Relaxed structures: InAlMo2O8

In InAlMo2O8, every Al atom was replaced by Sc or Ga. Each began in the structure of InAlMo2O8, and the atoms and the lattice relaxed within its symmetry.

InAlMo2O8 (P-3m1), relaxed in SCAN (VASP):
{"group": "P-3m1", "cell": {"a": 5.556, "c": 7.135}, "sites": [["Al", "1b", 0, 0, 0.5], ["In", "1a", 0, 0, 0], ["Mo", "2d", "1/3", "2/3", 0.2673], ["O", "2d", "1/3", "2/3", 0.026], ["O", "6i", 0.158, 0.316, 0.3448]]}

InAlMo2O8 (P-3m1), relaxed in TM (VASP):
{"group": "P-3m1", "cell": {"a": 5.581, "c": 6.978}, "sites": [["Al", "1b", 0, 0, 0.5], ["In", "1a", 0, 0, 0], ["Mo", "2d", "1/3", "2/3", 0.2614], ["O", "2d", "1/3", "2/3", 0.0128], ["O", "6i", 0.1573, 0.3146, 0.3404]]}

InAlMo2O8 (P-3m1), relaxed in BLYP (SIESTA):
{"group": "P-3m1", "cell": {"a": 5.68, "c": 7.739}, "sites": [["Al", "1b", 0, 0, 0.5], ["In", "1a", 0, 0, 0], ["Mo", "2d", "1/3", "2/3", 0.2813], ["O", "2d", "1/3", "2/3", 0.0535], ["O", "6i", 0.1583, 0.3167, 0.353]]}

InScMo2O8 (P-3m1), relaxed in PBEsol (our DFT code):
{"group": "P-3m1", "cell": {"a": 5.804, "c": 7.237}, "sites": [["In", "1a", 0, 0, 0], ["Mo", "2d", "1/3", "2/3", 0.2492], ["O", "2d", "1/3", "2/3", 0.0113], ["O", "6i", 0.165, 0.33, 0.3267], ["Sc", "1b", 0, 0, 0.5]]}

InScMo2O8 (P-3m1), relaxed in SCAN (VASP):
{"group": "P-3m1", "cell": {"a": 5.813, "c": 7.237}, "sites": [["In", "1a", 0, 0, 0], ["Mo", "2d", "1/3", "2/3", 0.2491], ["O", "2d", "1/3", "2/3", 0.0116], ["O", "6i", 0.1657, 0.3313, 0.3268], ["Sc", "1b", 0, 0, 0.5]]}

InScMo2O8 (P-3m1), relaxed in TM (VASP):
{"group": "P-3m1", "cell": {"a": 5.822, "c": 7.149}, "sites": [["In", "1a", 0, 0, 0], ["Mo", "2d", "1/3", "2/3", 0.2418], ["O", "2d", "1/3", "2/3", 0.9997], ["O", "6i", 0.1648, 0.3296, 0.3215], ["Sc", "1b", 0, 0, 0.5]]}

InScMo2O8 (P-3m1), relaxed in BLYP (SIESTA):
{"group": "P-3m1", "cell": {"a": 5.92, "c": 7.742}, "sites": [["In", "1a", 0, 0, 0], ["Mo", "2d", "1/3", "2/3", 0.2624], ["O", "2d", "1/3", "2/3", 0.0352], ["O", "6i", 0.1652, 0.3304, 0.3356], ["Sc", "1b", 0, 0, 0.5]]}

InGaMo2O8 (P-3m1), unstable to distortion according to a learned potential, relaxed in PBEsol (our DFT code):
{"group": "P-3m1", "cell": {"a": 5.656, "c": 7.169}, "sites": [["Ga", "1b", 0, 0, 0.5], ["In", "1a", 0, 0, 0], ["Mo", "2d", "1/3", "2/3", 0.2616], ["O", "2d", "1/3", "2/3", 0.0213], ["O", "6i", 0.1602, 0.3203, 0.3371]]}

InGaMo2O8 (P-3m1), unstable to distortion according to a learned potential, relaxed in SCAN (VASP):
{"group": "P-3m1", "cell": {"a": 5.653, "c": 7.117}, "sites": [["Ga", "1b", 0, 0, 0.5], ["In", "1a", 0, 0, 0], ["Mo", "2d", "1/3", "2/3", 0.2607], ["O", "2d", "1/3", "2/3", 0.0191], ["O", "6i", 0.1606, 0.3212, 0.3373]]}

InGaMo2O8 (P-3m1), unstable to distortion according to a learned potential, relaxed in TM (VASP):
{"group": "P-3m1", "cell": {"a": 5.676, "c": 6.998}, "sites": [["Ga", "1b", 0, 0, 0.5], ["In", "1a", 0, 0, 0], ["Mo", "2d", "1/3", "2/3", 0.2542], ["O", "2d", "1/3", "2/3", 0.0067], ["O", "6i", 0.16, 0.3199, 0.3324]]}

InGaMo2O8 (P-3m1), unstable to distortion according to a learned potential, relaxed in BLYP (SIESTA):
{"group": "P-3m1", "cell": {"a": 5.781, "c": 7.711}, "sites": [["Ga", "1b", 0, 0, 0.5], ["In", "1a", 0, 0, 0], ["Mo", "2d", "1/3", "2/3", 0.2736], ["O", "2d", "1/3", "2/3", 0.0454], ["O", "6i", 0.1607, 0.3214, 0.3441]]}

InScMo2O8 (P-3m1), held on the lattice of InAlMo2O8, relaxed in r2SCAN (our DFT code):
{"group": "P-3m1", "cell": {"a": 5.574, "c": 7.212}, "sites": [["In", "1a", 0, 0, 0], ["Mo", "2d", "1/3", "2/3", 0.2316], ["O", "2d", "1/3", "2/3", 0.9918], ["O", "6i", 0.1621, 0.3242, 0.3168], ["Sc", "1b", 0, 0, 0.5]]}

InScMo2O8 (P-3m1), held on the lattice of InAlMo2O8, relaxed in PBEsol (our DFT code):
{"group": "P-3m1", "cell": {"a": 5.573, "c": 7.159}, "sites": [["In", "1a", 0, 0, 0], ["Mo", "2d", "1/3", "2/3", 0.2307], ["O", "2d", "1/3", "2/3", 0.9889], ["O", "6i", 0.1618, 0.3235, 0.3162], ["Sc", "1b", 0, 0, 0.5]]}

InScMo2O8 (P-3m1), held on the lattice of InAlMo2O8, relaxed in SCAN (VASP):
{"group": "P-3m1", "cell": {"a": 5.556, "c": 7.135}, "sites": [["In", "1a", 0, 0, 0], ["Mo", "2d", "1/3", "2/3", 0.2279], ["O", "2d", "1/3", "2/3", 0.9855], ["O", "6i", 0.1624, 0.3247, 0.3151], ["Sc", "1b", 0, 0, 0.5]]}

InScMo2O8 (P-3m1), held on the lattice of InAlMo2O8, relaxed in TM (VASP):
{"group": "P-3m1", "cell": {"a": 5.58, "c": 6.984}, "sites": [["In", "1a", 0, 0, 0], ["Mo", "2d", "1/3", "2/3", 0.2206], ["O", "2d", "1/3", "2/3", 0.971], ["O", "6i", 0.1619, 0.3238, 0.3102], ["Sc", "1b", 0, 0, 0.5]]}

InScMo2O8 (P-3m1), held on the lattice of InAlMo2O8, relaxed in BLYP (SIESTA):
{"group": "P-3m1", "cell": {"a": 5.68, "c": 7.739}, "sites": [["In", "1a", 0, 0, 0], ["Mo", "2d", "1/3", "2/3", 0.2473], ["O", "2d", "1/3", "2/3", 0.0193], ["O", "6i", 0.1616, 0.3232, 0.3265], ["Sc", "1b", 0, 0, 0.5]]}
